Relaxed structures: Os

In pure Os, a fraction x of the Os atoms was replaced by Ru. Every composition used one cell of 4 atoms, and the atoms and the lattice relaxed.

Os (Cmcm), relaxed in PBE (VASP):
{"group": "Cmcm", "cell": {"a": 2.755, "b": 4.772, "c": 4.343}, "sites": [["Os", "4c", 0, 0.333, 0.25]]}

RuOs3 (Imm2), relaxed in PBE (VASP):
{"group": "Imm2", "cell": {"a": 2.746, "b": 8.665, "c": 4.757}, "sites": [["Os", "2b", 0, 0.5, 0.6662], ["Os", "4d", 0, 0.2489, 0.333], ["Ru", "2a", 0, 0, 0.6679]]}

RuOs (C2/m), relaxed in PBE (VASP):
{"group": "C2/m", "cell": {"a": 9.853, "b": 2.737, "c": 4.744, "beta": 118.76}, "sites": [["Os", "4i", 0.1259, 0, 0.4597], ["Ru", "4i", 0.1239, 0.5, 0.9561]]}

Ru3Os (Imm2), relaxed in PBE (VASP):
{"group": "Imm2", "cell": {"a": 2.729, "b": 8.611, "c": 4.728}, "sites": [["Os", "2b", 0, 0.5, 0.3337], ["Ru", "2a", 0, 0, 0.3322], ["Ru", "4d", 0, 0.2491, 0.667]]}
